Relaxed structures: Ba2ScZrO6

One point defect at a time was put into Ba2ScZrO6: Zr interstitial; Ba interstitial. The perfect cell has 30 atoms. Its lattice was held, and the atoms relaxed.

Ba2ScZrO6 (Fm-3m), relaxed in r2SCAN+rVV10:
{"group": "Fm-3m", "cell": {"a": 8.363}, "sites": [["Ba", "8c", 0.25, 0.25, 0.25], ["O", "24e", 0, 0, 0.2504], ["Sc", "4a", 0, 0, 0], ["Zr", "4b", 0, 0, 0.5]]}

A neutral Zr interstitial in Ba2ScZrO6 (Fm-3m), 30-atom cell, relaxed in r2SCAN:
31
Lattice="0 4.1951 -4.1951 0 4.1951 4.1951 12.5855 0 -4.1951" pbc="T T T"
O 8.25 4.133 -6.299
O 10.503 4.355 -4.498
Zr 4.312 3.958 -4.382
Zr 12.463 4.461 -4.32
O 8.37 6.304 -4.257
O 12.525 2.356 -4.242
O 6.286 4.047 -4.185
Sc 8.395 4.201 -4.241
O 8.421 2.1 -4.138
Sc 12.439 0.273 -4.043
O 2.182 4.286 -4.049
O 4.201 6.022 -3.57
Ba 6.456 2.042 -2.104
Ba 10.314 2.255 -2.122
O 4.202 3.479 -2.1
O 8.504 4.248 -2.093
O 12.318 4.529 -2.116
O 0.46 4.678 -2.093
Zr 2.88 4.961 -2.096
Ba 6.503 6.149 -2.098
Ba 10.359 6.35 -2.09
Ba 1.913 2.014 -2.03
O 4.001 6.141 -0.707
O 2.214 4.122 -0.168
O 6.266 4.156 -0.034
Zr 8.383 4.197 0.039
O 0.004 6.526 0.097
Sc 4.293 3.842 0.191
O 10.475 4.29 0.271
O 4.126 4.507 2.087
Ba 1.446 2.972 2.169

A neutral Zr interstitial in Ba2ScZrO6 (Fm-3m), 30-atom cell, relaxed in PBEsol:
31
Lattice="0 4.167 -4.167 0 4.167 4.167 12.5009 0 -4.167" pbc="T T T"
O 8.162 4.084 -6.256
O 10.433 4.334 -4.504
Zr 4.281 3.926 -4.349
Zr 12.387 4.438 -4.29
O 12.438 2.342 -4.222
Sc 8.341 4.173 -4.213
O 8.309 6.259 -4.246
O 8.375 2.088 -4.094
O 6.249 4.011 -4.133
Sc 12.36 0.276 -4.013
O 2.164 4.271 -4.044
O 4.18 5.972 -3.531
Ba 6.413 2.027 -2.094
Ba 10.244 2.242 -2.11
O 4.16 3.435 -2.091
O 8.471 4.235 -2.081
O 12.209 4.496 -2.099
O 0.493 4.667 -2.081
Zr 2.846 4.924 -2.08
Ba 6.458 6.101 -2.081
Ba 10.287 6.315 -2.073
Ba 1.901 1.992 -2.005
O 3.966 6.096 -0.708
O 2.195 4.084 -0.158
O 6.222 4.138 -0.062
Zr 8.327 4.168 0.037
O 0.019 6.49 0.111
Sc 4.262 3.806 0.188
O 10.406 4.255 0.306
O 4.109 4.487 2.068
Ba 1.434 2.963 2.153

A neutral Ba interstitial in Ba2ScZrO6 (Fm-3m), 30-atom cell, relaxed in r2SCAN:
{"group": "C2/m", "cell": {"a": 8.39, "b": 8.39, "c": 13.266, "beta": 108.43}, "sites": [["Ba", "2a", 0, 0, 0], ["Ba", "4g", 0, 0.3262, 0], ["Ba", "8j", 0.1695, 0.2495, 0.3411], ["O", "4h", 0, 0.2505, 0.5], ["O", "4i", 0.0592, 0.5, 0.6623], ["O", "4i", 0.0838, 0.5, 0.1699], ["O", "4i", 0.0946, 0, 0.1946], ["O", "4i", 0.1049, 0, 0.6607], ["O", "4i", 0.229, 0.5, 0.0023], ["O", "4i", 0.244, 0, 0.4865], ["O", "8j", 0.1692, 0.2485, 0.8342], ["Sc", "2c", 0, 0, 0.5], ["Sc", "4i", 0.1546, 0.5, 0.8158], ["Zr", "2d", 0, 0.5, 0.5], ["Zr", "4i", 0.1626, 0, 0.8142]]}

A neutral Ba interstitial in Ba2ScZrO6 (Fm-3m), 30-atom cell, relaxed in PBEsol:
{"group": "C2/m", "cell": {"a": 8.334, "b": 8.334, "c": 13.177, "beta": 108.43}, "sites": [["Ba", "2a", 0, 0, 0], ["Ba", "4g", 0, 0.3264, 0], ["Ba", "8j", 0.1695, 0.2498, 0.3411], ["O", "4h", 0, 0.2503, 0.5], ["O", "4i", 0.0536, 0.5, 0.6624], ["O", "4i", 0.0825, 0.5, 0.1678], ["O", "4i", 0.0953, 0, 0.1957], ["O", "4i", 0.1106, 0, 0.6604], ["O", "4i", 0.2294, 0.5, 0.0021], ["O", "4i", 0.242, 0, 0.4828], ["O", "8j", 0.1698, 0.2487, 0.8347], ["Sc", "2c", 0, 0, 0.5], ["Sc", "4i", 0.1547, 0.5, 0.8159], ["Zr", "2d", 0, 0.5, 0.5], ["Zr", "4i", 0.1625, 0, 0.8143]]}

A neutral Ba interstitial in Ba2ScZrO6 (Fm-3m), 30-atom cell, relaxed in r2SCAN+rVV10:
{"group": "C2/m", "cell": {"a": 8.363, "b": 8.363, "c": 13.223, "beta": 108.43}, "sites": [["Ba", "2a", 0, 0, 0], ["Ba", "4g", 0, 0.326, 0], ["Ba", "8j", 0.1694, 0.2496, 0.3408], ["O", "4h", 0, 0.2503, 0.5], ["O", "4i", 0.0593, 0.5, 0.6625], ["O", "4i", 0.0837, 0.5, 0.1699], ["O", "4i", 0.095, 0, 0.1949], ["O", "4i", 0.1048, 0, 0.6607], ["O", "4i", 0.229, 0.5, 0.0021], ["O", "4i", 0.2438, 0, 0.4865], ["O", "8j", 0.1695, 0.2487, 0.8352], ["Sc", "2c", 0, 0, 0.5], ["Sc", "4i", 0.155, 0.5, 0.8163], ["Zr", "2d", 0, 0.5, 0.5], ["Zr", "4i", 0.1625, 0, 0.8146]]}
